Relaxed structures: SnGe5Te6

One point defect at a time was put into SnGe5Te6: Sn-on-Te antisite (site 5 of 6); Te interstitial. The perfect cell has 36 atoms. Its lattice was held, and the atoms relaxed.

A neutral Sn-on-Te antisite (site 5 of 6) in SnGe5Te6 (Cm), 36-atom cell, relaxed in r2SCAN (VASP):
36
Lattice="-3.9133 -6.3486 -0.005 3.9133 -6.3486 0.005 -0.9292 0 20.9188" pbc="T T T"
Te -1.051 -10.582 1.508
Te -1.051 -2.115 1.508
Te -1.084 -6.349 1.57
Ge 1.107 -10.575 3.324
Ge 1.107 -2.122 3.324
Ge 1.098 -6.349 3.371
Te -3.777 -6.349 4.925
Te 0.123 -8.465 4.963
Te 0.123 -4.232 4.963
Sn -1.515 -10.592 7.01
Sn -1.499 -6.349 6.993
Sn -1.515 -2.105 7.01
Te -2.647 -8.467 8.779
Te 1.273 -6.349 8.824
Te -2.647 -4.23 8.779
Ge -0.526 -8.448 10.657
Ge 3.411 -6.349 10.736
Ge -0.526 -4.25 10.657
Te -1.564 -10.56 12.231
Te -1.562 -6.349 12.194
Te -1.564 -2.137 12.231
Ge 0.622 -6.349 14.081
Ge 0.426 -10.633 14.154
Ge 0.426 -2.064 14.154
Te -0.448 -8.446 15.611
Te -0.448 -4.251 15.611
Sn -4.497 -6.349 15.684
Ge 1.736 -8.375 17.341
Ge 1.736 -4.322 17.341
Ge -2.396 -6.349 17.453
Te 0.724 -6.349 18.992
Te -3.182 -8.45 19.07
Te -3.182 -4.248 19.07
Ge 2.92 -6.349 20.747
Ge -1.045 -8.463 20.863
Ge -1.045 -4.234 20.863

A neutral Sn-on-Te antisite (site 5 of 6) in SnGe5Te6 (Cm), 36-atom cell, relaxed in PBEsol (VASP):
36
Lattice="-3.7257 -6.3061 -0.0529 3.7257 -6.3061 0.0529 -0.6283 0 20.7458" pbc="T T T"
Te -1.048 -10.523 1.526
Te -1.059 -6.306 1.521
Te -1.048 -2.089 1.526
Ge -2.555 -8.408 3.25
Ge 1.164 -6.306 3.301
Ge -2.555 -4.204 3.25
Te 0.086 -8.408 4.918
Te -3.629 -6.306 4.87
Te 0.086 -4.204 4.918
Sn -1.363 -10.509 6.897
Sn -1.345 -6.306 6.915
Sn -1.363 -2.104 6.897
Te -2.528 -8.395 8.742
Te -2.528 -4.217 8.742
Te 1.231 -6.306 8.79
Ge -0.307 -8.368 10.542
Ge -3.996 -6.306 10.535
Ge -0.307 -4.244 10.542
Te -1.421 -10.444 12.13
Te -1.382 -6.306 12.13
Te -1.421 -2.168 12.13
Ge 0.673 -10.519 13.99
Ge 0.906 -6.306 14.023
Ge 0.673 -2.094 13.99
Te -0.29 -8.387 15.528
Sn -4.055 -6.306 15.501
Te -0.29 -4.225 15.528
Ge -1.905 -6.306 17.222
Ge 1.901 -8.325 17.251
Ge 1.901 -4.287 17.251
Te -2.825 -8.432 18.874
Te 0.831 -6.306 18.935
Te -2.825 -4.181 18.874
Ge -0.642 -8.425 20.64
Ge -0.642 -4.187 20.64
Ge 3.07 -6.306 20.65

A neutral Te interstitial in SnGe5Te6 (Cm), 36-atom cell, relaxed in r2SCAN (VASP):
37
Lattice="-3.9133 -6.3486 -0.005 3.9133 -6.3486 0.005 -0.9292 0 20.9188" pbc="T T T"
Te -0.947 -10.56 1.377
Te -0.947 -6.37 1.377
Te -0.891 -2.116 1.412
Ge -2.475 -8.465 2.985
Ge 1.299 -6.437 2.964
Ge -2.615 -4.144 2.959
Te -3.524 -6.363 4.592
Te 0.39 -4.218 4.597
Te 0.438 -8.465 4.716
Sn -0.962 -2.116 6.359
Sn -1.47 -5.621 6.786
Sn 2.443 -4.96 6.791
Te -1.752 -8.465 7.406
Te 0.947 -6.162 9.021
Te -2.967 -4.419 9.016
Te 0.522 -2.116 9.633
Ge 3.133 -6.087 10.716
Ge -0.78 -4.494 10.711
Ge -0.97 -8.465 10.953
Te 2.009 -8.465 12.403
Te -1.853 -10.515 12.575
Te -1.853 -6.414 12.575
Ge 0.426 -10.502 14.122
Ge 0.426 -6.428 14.122
Ge 0.274 -2.116 14.058
Te -0.548 -8.465 15.797
Te -4.494 -6.325 15.754
Te -0.581 -4.256 15.759
Ge 1.704 -8.465 17.377
Ge -2.272 -6.336 17.359
Ge 1.641 -4.245 17.364
Te -3.22 -8.465 19.026
Te 0.749 -6.35 19.043
Te -3.165 -4.231 19.038
Ge -0.978 -8.465 20.608
Ge 2.98 -6.337 20.643
Ge -0.934 -4.244 20.638

A neutral Te interstitial in SnGe5Te6 (Cm), 36-atom cell, relaxed in PBEsol (VASP):
37
Lattice="-3.7257 -6.3061 -0.0529 3.7257 -6.3061 0.0529 -0.6283 0 20.7458" pbc="T T T"
Te -0.956 -10.514 1.37
Te -0.956 -6.302 1.37
Te -0.886 -2.102 1.381
Ge -2.236 -8.408 2.93
Ge 1.38 -6.355 2.947
Ge -2.345 -4.155 2.894
Te -3.433 -6.298 4.493
Te 0.292 -4.212 4.546
Te 0.398 -8.408 4.655
Sn -0.883 -2.102 6.451
Sn -1.441 -5.461 6.738
Sn 2.284 -5.049 6.791
Te -1.519 -8.408 7.071
Te 0.82 -10.507 9.088
Te 0.82 -6.309 9.088
Te 0.715 -2.102 9.512
Ge -0.628 -4.39 10.648
Ge 3.098 -6.12 10.701
Ge -0.575 -8.408 10.779
Te 2.05 -8.408 12.414
Te -1.666 -6.342 12.431
Te 2.059 -4.168 12.484
Ge 0.657 -10.47 13.972
Ge 0.657 -6.346 13.972
Ge 0.59 -2.102 13.966
Te -0.398 -8.408 15.646
Te -4.119 -6.295 15.61
Te -0.394 -4.216 15.663
Ge 1.905 -8.408 17.222
Ge -1.823 -6.298 17.184
Ge 1.903 -4.212 17.237
Te -2.855 -8.408 18.864
Te 0.888 -6.311 18.921
Te -2.838 -4.199 18.868
Ge -0.559 -8.408 20.445
Ge -4.246 -6.301 20.391
Ge -0.52 -4.209 20.444
